Relaxed structures from a DFT study of B on O's site in MgAl2O4 (Fd-3m)

They can include metastable forms and reference structures, such as a clean host or a free molecule. Learned potentials proposed many of the starting structures, and made any amorphous part.

A periodic cell (Al24BMg12O47, charge +3), relaxed in r2SCAN:
84
Lattice="-8.0847 -4.0424 4.0424 -4.0424 4.0424 8.0847 -4.0424 8.0847 -4.0424" pbc="T T T"
Al -4.061 6.029 -2.017
Al -6.067 8.072 -2.008
O -5.96 6.148 -1.91
O -9.977 3.887 -0.136
O -4.146 6.149 -0.114
O -5.953 7.959 -0.103
Al -8.074 4.022 -0.012
Al -6.041 6.051 -0.015
O -3.947 1.92 0.141
Al -2.072 2.031 0.051
O -6.182 4.142 0.137
O -7.968 5.955 0.134
Mg -7.04 1.013 0.979
Mg -7.056 9.091 0.996
Mg -10.965 4.789 1.162
O -3.937 0.108 1.924
O -10.225 1.895 1.903
O -2.14 1.913 1.931
O -8.022 4.197 1.909
O -6.111 5.952 1.916
Al -6.039 4.048 2.017
Al -7.917 6.069 1.998
O -8.2 -0.091 2.106
Al -4.05 2.01 2.051
O -8.219 7.935 2.105
Al -9.989 8.274 2.132
O -5.988 2.124 2.183
O -12.26 3.887 2.152
O -4.152 3.909 2.156
Mg -5.015 -1.049 3.016
Mg -9.108 3.051 3.018
Mg -5.006 7.084 3.027
O -8.282 6.153 3.845
O -10.021 -0.091 3.925
Al -8.25 0.233 3.876
O -5.958 3.997 3.94
O -10.021 7.935 3.905
O -4.198 2.117 3.973
Al -6.06 2.164 4.048
Al -4.024 4.064 4.049
O -8.025 -1.806 4.104
Al -12.139 4.024 4.053
O -10.217 4.196 4.105
Al -8.071 8.069 4.056
O -6.192 8.138 4.145
O -7.989 9.954 4.135
O -6.29 -0.08 4.215
O -7.957 1.975 4.171
O -11.995 5.956 4.16
Al -10.131 6.069 4.208
B -7.099 -1.136 5.041
Mg -11.148 1.013 5.087
Mg -7.066 5.13 5.062
Mg -11.13 9.09 5.069
O -7.92 -0.084 5.834
O -6.185 1.952 5.943
O -11.99 4.143 5.945
O -7.982 8.138 5.934
O -3.916 4.182 5.966
O -10.213 5.955 6.015
Al -6.095 8.062 6.032
O -9.944 2.124 6.139
Al -8.08 2.165 6.067
Al -10.111 4.05 6.084
Al -12.143 6.051 6.086
Al -14.135 8.074 6.058
O -8.188 3.997 6.169
O -14.038 6.15 6.167
O -12.23 7.96 6.174
O -5.876 6.161 6.251
Mg -9.114 -1.05 7.113
Mg -5.023 3.089 7.106
Mg -9.1 7.083 7.121
O -8.154 2.116 7.929
O -9.974 3.91 7.973
O -12.24 6.149 7.981
Al -10.077 2.012 8.077
Al -8.08 4.062 8.103
Al -14.142 6.028 8.066
O -10.203 0.109 8.191
O -11.986 1.922 8.182
O -6.163 4.181 8.213
O -10.197 1.915 9.988
Al -12.076 2.032 10.057

A periodic cell (Al24BMg12O47, charge +3), relaxed in r2SCAN:
84
Lattice="-8.0847 -4.0424 4.0424 -4.0424 4.0424 8.0847 -4.0424 8.0847 -4.0424" pbc="T T T"
Al -4.033 6.035 -2.058
O -5.944 6.145 -1.937
O -4.127 6.146 -0.15
O -9.983 3.941 -0.084
O -5.914 7.976 -0.147
Al -2.03 1.994 -0.018
Al -8.077 4.052 0.021
Al -6.02 6.048 -0.037
O -3.954 1.899 0.098
O -6.171 4.155 0.119
O -7.97 5.973 0.158
Mg -7.061 0.992 1.013
Mg -11.094 5.084 1.042
Mg -7.01 9.099 0.986
O -3.95 0.08 1.892
O -2.171 1.845 1.867
O -10.214 1.882 1.901
O -7.973 4.19 1.946
O -6.06 5.952 1.894
Al -10.073 -0.014 2.027
Al -2.03 -0.033 1.976
Al -4.063 1.979 2.005
Al -6.008 4.023 2.009
Al -7.856 6.048 2.013
O -8.177 -0.112 2.135
O -5.97 2.125 2.136
O -12.22 3.902 2.089
O -4.115 3.895 2.144
O -8.147 7.925 2.13
B -11.179 6.945 2.897
Mg -5.035 -1.03 3.015
Mg -9.056 2.958 3.029
Mg -4.961 7.109 3.001
O -10.19 7.838 3.79
O -8.179 -1.925 3.934
O -4.154 2.107 3.944
O -5.959 3.922 3.921
O -11.942 6.131 3.869
O -8.149 6.174 3.881
O -9.971 -0.132 3.961
Al -8.075 -0.06 3.995
Al -6.067 2.047 4.008
Al -12.109 3.98 3.961
Al -7.933 8.074 4.034
O -10.195 4.138 4.119
Al -4.059 4.05 4.065
O -6.107 8.187 4.131
O -7.977 9.935 4.106
O -6.157 0.096 4.158
O -7.983 1.819 4.235
Al -9.89 5.913 4.192
Mg -11.124 0.991 5.036
Mg -11.153 9.111 5.048
Mg -7.01 5.044 5.074
O -12.019 4.241 5.84
Al -5.846 0.173 5.924
O -10.218 5.965 5.948
O -7.98 8.149 5.896
O -6.174 1.931 5.961
O -3.939 4.156 5.962
O -7.892 -0.151 6.129
Al -8.087 2.105 6.084
Al -10.124 4.005 6.08
O -8.22 3.962 6.139
Al -12.113 6.107 6.147
O -9.994 2.103 6.166
O -13.999 6.187 6.159
O -5.941 6.183 6.178
O -12.222 7.981 6.188
Mg -9.441 -0.995 7.044
Mg -5.026 3.061 7.094
Mg -9.085 7.087 7.095
O -8.201 2.133 7.943
O -10.022 3.921 7.946
O -12.218 6.182 8.002
Al -10.12 2.023 8.105
Al -8.099 4.053 8.08
Al -14.122 6.072 8.093
O -10.245 0.141 8.243
O -12.021 1.917 8.193
O -6.197 4.133 8.165
O -10.212 1.918 10.007
Al -10.115 0.022 10.131
Al -12.119 2.012 10.103

A periodic cell (Al24BMg12O47, charge -3), relaxed in r2SCAN:
84
Lattice="-8.0847 -4.0424 4.0424 -4.0424 4.0424 8.0847 -4.0424 8.0847 -4.0424" pbc="T T T"
Al -4.04 6.056 -2.002
Al -6.08 8.041 -1.991
O -5.942 6.147 -1.897
O -9.956 3.865 -0.179
O -4.134 6.15 -0.076
O -5.948 7.936 -0.089
Al -2.033 2.013 -0.02
Al -8.048 4.037 -0.001
O -7.857 5.902 0.027
Al -6.032 6.038 0.01
O -3.917 1.897 0.13
O -6.087 4.131 0.087
Mg -11.227 4.876 0.836
Mg -7.006 9.133 0.975
Mg -7.053 1.038 1.07
O -10.203 1.94 1.924
O -2.091 1.879 1.902
O -7.844 4.081 1.861
O -6.161 5.944 1.908
Al -10.107 0.02 2.023
O -3.941 0.084 1.968
Al -6.01 4.06 1.992
B -10.201 6.12 2.037
Al -8.205 6.062 1.996
Al -10.071 8.083 2.018
O -8.216 -0.101 2.109
Al -3.995 2.018 2.052
O -5.885 2.172 2.104
O -12.3 3.865 2.147
O -4.1 3.945 2.136
O -8.09 8.11 2.171
Mg -9.194 3.269 2.941
Mg -5.102 7.045 3.074
Mg -5.15 -1.086 3.246
O -8.278 -1.916 3.861
O -10.023 -0.104 3.901
O -4.136 2.148 3.936
O -5.91 3.96 3.925
Al -8.1 0.074 4.013
O -6.245 0.28 4.014
Al -6.099 2.088 4.006
Al -3.981 4.032 4.042
Al -10.089 6.059 4.011
O -8.101 6.239 4.03
O -9.914 8.145 4.038
Al -8.073 8.111 4.044
O -8.03 2.072 4.084
Al -12.12 4.024 4.093
O -6.148 8.223 4.186
O -7.936 10.05 4.183
O -10.26 4.065 4.311
O -12.125 5.871 4.309
Mg -11.042 1.024 5.087
Mg -7.071 5.022 5.054
Mg -11.146 9.112 5.09
O -8.141 0.293 5.846
O -6.207 1.946 5.919
Al -8.124 2.079 6.03
O -3.938 4.133 5.973
O -10.215 5.946 5.981
Al -14.115 8.045 6.035
O -7.942 8.223 5.982
Al -10.144 4.048 6.138
O -12.041 4.122 6.065
Al -12.134 6.036 6.103
O -5.982 6.173 6.147
O -10.026 2.175 6.246
O -8.203 3.959 6.22
O -14.032 6.148 6.204
O -12.209 7.946 6.183
Mg -8.466 -1.382 6.686
Mg -9.053 7.058 7.044
Mg -5.066 2.976 7.071
O -8.194 2.151 7.997
O -9.989 3.947 8.039
O -12.203 6.156 7.992
Al -10.084 1.989 8.117
Al -8.094 4.026 8.136
Al -14.126 6.06 8.091
O -10.197 0.112 8.221
O -12.017 1.907 8.219
O -6.181 4.121 8.2
O -10.219 1.904 10.025
Al -12.143 2.015 10.1

A periodic cell (Al24BMg12O47, charge -3), relaxed in r2SCAN:
84
Lattice="-8.0847 -4.0424 4.0424 -4.0424 4.0424 8.0847 -4.0424 8.0847 -4.0424" pbc="T T T"
Al -4.027 6.063 -2.009
Al -6.085 8.044 -1.99
O -5.918 6.149 -1.907
O -9.97 3.862 -0.178
O -4.125 6.162 -0.086
O -5.937 7.944 -0.091
Al -2.03 2.011 -0.015
Al -8.034 4.028 0.004
O -7.806 5.874 0
Al -6.01 6.031 -0.009
O -3.914 1.898 0.117
O -6.055 4.121 0.082
Mg -11.266 4.891 0.88
Mg -7.022 9.118 0.975
Mg -7.044 1.029 1.078
O -10.195 1.94 1.92
O -2.108 1.896 1.911
O -7.811 4.064 1.859
O -6.139 5.945 1.904
B -10.083 6.125 1.923
Al -10.101 0.019 2.017
O -3.925 0.089 1.953
Al -4.011 1.99 2.046
Al -5.987 4.05 1.979
Al -8.116 6.071 2.02
Al -10.106 8.082 2.043
O -8.219 -0.107 2.106
O -5.882 2.173 2.101
O -4.085 3.944 2.134
O -12.296 3.87 2.154
O -8.068 8.133 2.197
Mg -9.178 3.271 2.928
Mg -5.082 7.058 3.066
Mg -5.335 -1.28 3.533
O -8.275 -1.923 3.847
O -10.018 -0.104 3.908
O -4.129 2.151 3.933
O -5.904 3.962 3.921
Al -10.115 6.058 3.915
Al -8.11 0.06 4.026
O -6.278 0.301 3.993
Al -6.101 2.088 4.003
Al -3.987 4.027 4.03
O -8.093 6.242 4.028
O -9.941 8.128 4.027
Al -8.078 8.111 4.044
O -8.041 2.075 4.096
Al -12.12 4.041 4.07
O -6.136 8.224 4.182
O -7.933 10.046 4.182
O -10.257 4.086 4.278
O -12.099 5.902 4.269
Mg -11.056 1.037 5.068
Mg -7.071 5.022 5.052
Mg -11.142 9.132 5.111
O -8.113 0.286 5.875
O -6.208 1.952 5.919
O -3.925 4.121 5.945
Al -8.121 2.092 6.023
O -12.035 4.132 6.033
O -10.215 5.949 5.959
Al -14.114 8.042 6.044
O -7.935 8.225 5.974
Al -10.133 4.062 6.113
Al -12.113 6.042 6.089
O -5.98 6.172 6.145
O -10.023 2.174 6.235
O -8.202 3.964 6.219
O -14.018 6.149 6.181
O -12.211 7.943 6.174
Mg -8.862 -1.096 6.962
Mg -9.046 7.045 7.021
Mg -5.055 2.977 7.065
O -8.193 2.147 7.99
O -9.994 3.945 8.025
O -12.195 6.153 7.985
Al -10.078 2.014 8.12
Al -8.091 4.028 8.147
Al -14.121 6.056 8.082
O -10.155 0.082 8.18
O -11.998 1.897 8.206
O -6.167 4.126 8.194
O -10.219 1.883 10.023
Al -12.143 2.01 10.092

A periodic cell (Al24BMg12O47, charge +4, atomic moments summing to 0.3 μB), relaxed in r2SCAN:
84
Lattice="-8.0847 -4.0424 4.0424 -4.0424 4.0424 8.0847 -4.0424 8.0847 -4.0424" pbc="T T T"
Al -2.094 4.053 -2.006
Al -4.07 6.04 -1.932
Al -6.012 8.117 -1.946
O -5.99 6.186 -1.846
O -4.152 6.172 -0.053
O -5.987 7.967 -0.051
Al -2.165 2.046 0.048
O -9.966 3.901 -0.024
O -3.962 1.898 0.136
Al -8.053 4.011 0.11
Al -6.011 6.041 0.081
O -6.133 4.141 0.203
O -7.916 5.896 0.254
Mg -11.724 4.353 0.522
Mg -7.039 1 1.077
Mg -7.046 9.085 1.104
O -3.833 0.171 1.864
O -2.099 1.961 1.929
O -10.237 1.876 1.968
O -7.917 4.155 2.017
O -6.099 5.958 2.001
Al -4.012 2.045 2.075
Al -6.01 4.063 2.074
Al -7.949 6.042 2.107
O -8.253 7.929 2.141
Al -10.134 8.05 2.087
O -8.224 -0.131 2.198
O -5.916 2.119 2.222
O -12.243 3.915 2.246
O -4.101 3.928 2.217
Mg -9.145 3.08 3.026
Mg -4.543 -0.987 3.074
Mg -5.012 7.108 3.087
B -6.689 -1.466 3.564
O -8.252 6.179 3.942
O -10.031 7.957 3.938
O -7.961 -1.871 3.954
O -10.057 -0.138 3.968
O -4.137 2.122 4.015
O -5.888 4.008 4.029
O -6.156 -0.324 4.134
Al -8.294 0.168 4.085
O -7.928 1.93 4.131
Al -6.048 2.194 4.053
Al -3.977 4.035 4.093
Al -12.117 4.054 4.108
Al -8.115 8.098 4.072
O -10.2 4.177 4.205
O -12.008 5.969 4.228
Al -10.125 6.058 4.181
O -6.213 8.177 4.185
O -7.988 10.096 4.19
Mg -11.155 1.022 5.1
Mg -7.13 5.081 5.072
Mg -11.104 9.064 5.119
O -7.985 0.113 5.921
O -6.167 1.807 5.861
O -11.992 4.148 6.007
O -10.199 5.951 6.034
O -8.026 8.197 5.963
Al -8.067 2.034 6.078
O -9.953 2.122 6.149
Al -10.1 4.055 6.094
O -3.888 4.211 6.088
Al -12.107 6.049 6.147
O -8.146 3.914 6.225
O -14.021 6.157 6.249
O -5.989 6.171 6.241
Al -14.083 8.014 6.17
O -12.219 7.986 6.274
Mg -5.142 2.943 6.977
Mg -9.063 -1.002 7.138
Mg -9.114 7.092 7.13
Al -10.06 2.026 7.97
O -8.155 2.129 8.013
O -9.981 3.884 8.029
Al -8.092 4.047 8.106
O -12.216 6.147 8.054
O -5.956 4.225 8.225
Al -14.106 6.028 8.155
O -10.153 0.196 8.343
O -11.928 1.931 8.255
Al -12.294 2.023 10.009
O -10.202 2.034 10.487

A periodic cell (Al52BMg26O103, charge -3), relaxed in r2SCAN:
182
Lattice="12.1271 4.0424 0 4.0424 0 12.1271 0 -12.1271 4.0424" pbc="T T T"
Mg 9.064 1.004 0.992
O 1.9 -2.104 1.884
O 9.993 -2.112 1.893
O 4.263 0.012 1.851
O 12.232 0.138 1.888
Al 2.034 -3.989 2.01
Al 8.095 -2.014 2.03
Al 6.084 0.009 2.002
Al 12.098 2.021 2.015
O 3.945 -4.11 2.124
O 6.217 -1.92 2.141
O 7.992 -0.11 2.144
O 10.163 2.093 2.127
Mg 7.08 -5.025 3.028
Mg 11.074 -0.943 2.999
Mg 2.952 -0.834 2.963
O 11.934 -5.957 3.824
O 6.188 -8.184 3.928
O 3.932 -5.896 3.93
O 2.136 -4.088 3.918
O 10.187 -4.136 3.864
O 6.188 -0.109 3.941
O 11.973 2.108 3.934
O 4.264 -10.268 4.044
Al 8.081 -8.075 4.03
O 1.854 -7.797 4.009
Al 10.091 -6.054 3.996
Al 1.987 -5.987 4.019
Al 4.04 -3.992 4.029
Al 12.128 -3.988 4.012
Al 6.063 -2.001 4.035
O 7.998 -1.909 3.951
Al 10.072 2.028 4.037
O 9.975 -7.989 4.115
O 8.194 -6.163 4.134
O 5.957 -3.906 4.145
O 4.14 -2.084 4.134
O 12.206 -2.001 4.096
Al 8.075 0.009 4.057
O 9.966 0.135 4.164
O 8.161 1.927 4.163
O 1.852 -0.017 4.296
Mg 0.9 -11.276 4.876
Mg 5.08 -7.024 5.031
Mg 9.166 -3.031 5.069
Mg 5.08 1.012 5.084
Mg 13.141 1.054 5.051
O 12.076 -3.743 5.846
O 5.965 -10.226 5.934
O 8.184 -7.968 5.941
O 10.028 -6.189 5.911
O 1.892 -6.12 5.923
O 4.164 -3.919 5.949
O 5.957 -2.116 5.947
Al 3.909 -10.11 6.045
Al 12.106 -1.957 6.02
O 8.173 0.141 5.967
O 9.97 1.927 5.965
B 1.914 -10.041 6.097
Al 2.062 -8.074 6.071
Al 10.078 -8.102 6.055
Al 8.132 -6.041 6.058
O 8.002 -4.136 6.146
Al 6.09 -4.027 6.056
Al 4.04 -2.011 6.051
Al 10.087 0.034 6.084
Al 14.117 4.027 6.105
O 11.923 -8.271 6.155
O 4.046 -8.058 6.23
O 6.212 -5.922 6.157
O 2.145 -1.943 6.218
O 10.185 -1.825 6.175
O 3.938 -0.115 6.192
O 12.007 -0.052 6.178
Mg 11.723 -5.402 6.702
Mg 7.027 -9.08 7.068
Mg 3.044 -5.079 7.068
Mg 7.088 -1.015 7.074
O 10.173 -8.228 7.976
O 8.006 -5.941 7.958
O 6.22 -4.133 7.953
O 3.951 -1.919 7.982
O 12.019 -1.865 7.965
O 10.217 -0.076 7.99
Al 2.048 -10.104 8.066
O 4.039 -9.923 8.091
Al 4.072 -8.052 8.098
Al 12.115 -8.096 8.119
O 2.229 -8.026 8.105
Al 6.103 -6.034 8.089
Al 8.163 -4.043 8.056
Al 10.13 -2.048 8.066
Al 4.049 -0.003 8.076
Al 12.126 0.011 8.084
Al 14.166 2.005 8.088
O 6.011 -7.918 8.235
O 4.219 -6.094 8.229
O 10.029 -3.926 8.183
O 8.213 -2.127 8.174
O 5.961 0.119 8.175
O 14.054 0.103 8.199
O 12.249 1.913 8.204
O 12.088 -6.261 8.361
Mg 9.133 -7.042 9.088
Mg 5.069 -3.063 9.068
Mg 13.104 -3.005 9.106
Mg 9.093 1.028 9.122
O 4.208 -7.914 10.048
O 14.019 -6.192 10.029
O 5.995 -6.124 10.023
O 8.21 -3.934 9.981
O 10.012 -2.128 9.985
O 4.151 0.103 9.97
O 12.252 0.116 9.995
O 14.04 1.907 9.99
Al 8.074 -10.075 10.118
Al 6.09 -8.042 10.125
O 12.205 -8.019 10.104
Al 12.1 -6.089 10.149
Al 4.068 -6.04 10.111
Al 10.123 -4.051 10.062
Al 8.103 -2.034 10.075
Al 6.079 -0.018 10.067
Al 14.152 0 10.104
Al 12.129 2.03 10.099
O 6.188 -9.967 10.243
O 7.997 -8.164 10.243
O 3.934 -4.132 10.221
O 12.013 -4.148 10.242
O 6.189 -1.947 10.156
O 14.261 -1.887 10.229
O 7.989 -0.137 10.177
O 10.248 2.143 10.194
O 10.176 -5.947 10.286
Mg 3.037 -9.074 11.069
Mg 7.114 -5.025 11.134
Mg 11.135 -1.025 11.088
Mg 15.15 3.032 11.087
Mg 11.071 -9.114 11.17
O 6.182 -0.191 11.91
O 7.981 -9.98 12.037
O 6.184 -8.172 12.041
O 14.27 -8.213 12.043
O 3.94 -5.924 12.028
O 11.994 -5.937 12.05
O 10.209 -4.127 12.033
O 7.988 -1.934 11.973
O 14.257 -0.094 12.017
O 12.028 2.142 12
Al 6.07 -10.084 12.142
Al 4.043 -4.022 12.119
Al 12.115 -4.026 12.121
Al 6.074 -2.029 12.084
Al 14.153 -2.01 12.119
Al 8.107 -0.005 12.11
Al 10.124 2.005 12.126
O 4.153 -10.208 12.213
Al 8.076 -8.075 12.175
Al 10.087 -6.037 12.158
O 5.955 -3.911 12.221
O 14.037 -3.916 12.212
O 4.142 -2.122 12.209
O 12.245 -2.116 12.233
O 10.069 0.088 12.209
O 9.975 -7.963 12.279
O 8.185 -6.163 12.279
Mg 13.119 -7.084 13.11
Mg 9.104 -2.984 13.143
Mg 5.069 -7.044 13.16
O 5.946 -10.218 14.03
O 12.236 -3.916 14.024
Al 4.021 -10.091 14.11
O 8.163 -7.978 14.095
O 9.985 -6.161 14.068
Al 14.144 -4.037 14.115
O 3.907 -8.174 14.207
O 12.016 -8.186 14.249
Al 10.08 -8.084 14.172
Al 8.068 -6.05 14.175
O 6.177 -5.868 14.223
O 14.219 -5.943 14.19
Mg 6.975 -9.16 15.347

A periodic cell (Al52BMg26O103, charge -1, atomic moments summing to 1.1 μB), relaxed in r2SCAN:
182
Lattice="12.1271 4.0424 0 4.0424 0 12.1271 0 -12.1271 4.0424" pbc="T T T"
Mg 9.084 1.011 1.001
O 1.904 -2.109 1.898
O 9.992 -2.12 1.896
O 4.253 0.034 1.895
O 12.229 0.131 1.896
Al 2.025 -4.008 2.01
Al 8.094 -2.023 2.023
Al 6.101 -0.017 2.008
Al 12.11 2.024 2.021
O 3.937 -4.128 2.127
O 6.206 -1.925 2.134
O 7.994 -0.113 2.137
O 10.188 2.123 2.132
Mg 7.069 -5.037 3.025
Mg 11.087 -0.971 3.009
Mg 3.005 -0.932 3.005
O 11.935 -5.926 3.846
O 6.176 -8.19 3.937
O 3.925 -5.922 3.932
O 2.127 -4.115 3.922
O 10.185 -4.13 3.896
O 7.987 -1.908 3.94
O 6.193 -0.113 3.938
O 11.994 2.128 3.935
Al 8.078 -8.079 4.036
Al 1.995 -6.013 4.018
Al 10.075 -6.041 4.009
Al 4.039 -4.013 4.034
Al 12.106 -4.005 4.016
Al 6.066 -2.012 4.04
Al 10.091 2.032 4.045
O 4.213 -10.243 4.131
O 9.994 -7.969 4.138
O 1.867 -7.859 4.059
O 8.184 -6.167 4.142
O 5.953 -3.918 4.15
O 4.146 -2.104 4.145
O 12.207 -2.06 4.122
Al 8.086 0.005 4.053
O 9.984 0.128 4.162
O 8.183 1.923 4.163
O 1.893 0.03 4.255
Mg 0.803 -11.252 4.84
Mg 5.044 -7.063 5.047
Mg 9.111 -3.022 5.059
Mg 5.099 0.984 5.104
Mg 13.134 1.035 5.052
O 8.188 -7.969 5.947
O 9.997 -6.167 5.936
O 1.893 -6.144 5.934
O 12.146 -3.82 5.906
O 5.988 -10.23 5.958
Al 1.968 -8.069 6.006
O 4.152 -3.923 5.95
O 5.955 -2.124 5.955
Al 12.105 -1.976 6.037
O 8.183 0.127 5.966
O 9.983 1.925 5.963
B 2.029 -10.114 6.074
Al 4.088 -10.147 6.135
Al 10.087 -8.084 6.066
Al 8.09 -6.055 6.057
Al 6.066 -4.037 6.058
Al 4.04 -2.018 6.062
Al 10.093 0.023 6.075
Al 14.132 4.02 6.102
O 3.963 -8.179 6.194
O 11.968 -8.228 6.173
O 6.178 -5.944 6.165
O 7.979 -4.147 6.162
O 2.133 -1.934 6.205
O 10.192 -1.867 6.174
O 3.935 -0.119 6.197
O 12.007 -0.079 6.176
Mg 11.208 -5.082 7.032
Mg 7.066 -9.082 7.084
Mg 3.03 -5.057 7.065
Mg 7.082 -1.015 7.08
O 2.154 -8.182 8.002
O 10.198 -8.196 7.979
O 7.983 -5.949 7.965
O 6.187 -4.148 7.964
O 3.938 -1.917 7.986
O 12.016 -1.894 7.968
O 10.212 -0.096 7.985
Al 2.093 -10.15 8.132
O 4.045 -9.957 8.087
Al 4.047 -8.074 8.087
Al 12.127 -8.082 8.1
Al 6.071 -6.053 8.085
Al 8.108 -4.047 8.07
Al 10.115 -2.024 8.072
Al 4.045 -0.007 8.091
Al 12.122 0.006 8.085
Al 14.152 2.007 8.091
O 5.977 -7.943 8.21
O 4.163 -6.15 8.2
O 10.023 -3.946 8.169
O 8.208 -2.139 8.184
O 5.958 0.114 8.194
O 14.038 0.103 8.195
O 12.236 1.913 8.198
O 12.214 -6.201 8.256
Mg 9.095 -7.064 9.099
Mg 5.06 -3.045 9.086
Mg 13.135 -3.03 9.085
Mg 9.094 1.022 9.108
O 12.215 -7.986 10.043
O 4.165 -7.941 10.016
O 14.041 -6.192 10.032
O 5.963 -6.148 10.004
O 8.206 -3.938 9.98
O 10.004 -2.14 9.979
O 4.149 0.112 9.998
O 12.236 0.112 9.992
O 14.029 1.902 9.991
Al 8.08 -10.088 10.118
Al 6.066 -8.065 10.114
Al 4.048 -6.051 10.107
Al 12.12 -6.074 10.118
Al 10.113 -4.05 10.089
Al 8.093 -2.026 10.094
Al 6.076 -0.004 10.091
Al 14.143 -0.004 10.101
Al 12.121 2.026 10.101
O 6.185 -9.98 10.242
O 7.977 -8.178 10.234
O 10.201 -5.951 10.233
O 12.016 -4.151 10.215
O 3.928 -4.141 10.214
O 6.184 -1.925 10.188
O 14.255 -1.904 10.212
O 7.986 -0.12 10.203
O 10.226 2.139 10.209
Mg 3.04 -9.083 11.107
Mg 11.093 -9.098 11.143
Mg 7.086 -5.038 11.122
Mg 11.125 -1.023 11.095
Mg 15.133 3.022 11.089
O 7.977 -9.984 12.033
O 6.171 -8.181 12.029
O 14.259 -8.209 12.039
O 3.93 -5.936 12.017
O 12.001 -5.944 12.021
O 10.209 -4.141 12.014
O 7.985 -1.921 11.996
O 6.179 -0.147 11.969
O 14.253 -0.101 12.011
O 12.024 2.14 12.009
Al 6.068 -10.092 12.143
Al 10.095 -6.053 12.136
Al 4.038 -4.029 12.12
Al 12.12 -4.033 12.117
Al 6.07 -2.021 12.107
Al 14.146 -2.015 12.117
Al 8.103 0.001 12.13
Al 10.116 2.014 12.126
O 4.152 -10.216 12.229
Al 8.074 -8.076 12.154
O 5.95 -3.914 12.224
O 14.032 -3.922 12.216
O 4.143 -2.113 12.223
O 12.238 -2.124 12.229
O 10.042 0.101 12.219
O 9.982 -7.967 12.257
O 8.187 -6.165 12.253
Mg 5.057 -7.05 13.144
Mg 13.116 -7.077 13.119
Mg 9.103 -3.011 13.14
O 5.946 -10.212 14.044
O 9.986 -6.166 14.048
O 12.231 -3.925 14.024
Al 4.017 -10.085 14.116
O 8.172 -7.975 14.071
Al 14.136 -4.034 14.123
O 3.906 -8.172 14.22
Al 10.088 -8.081 14.163
Al 8.073 -6.052 14.16
O 6.17 -5.899 14.233
O 14.22 -5.939 14.211
O 12.012 -8.188 14.256
Mg 7.037 -9.119 15.251
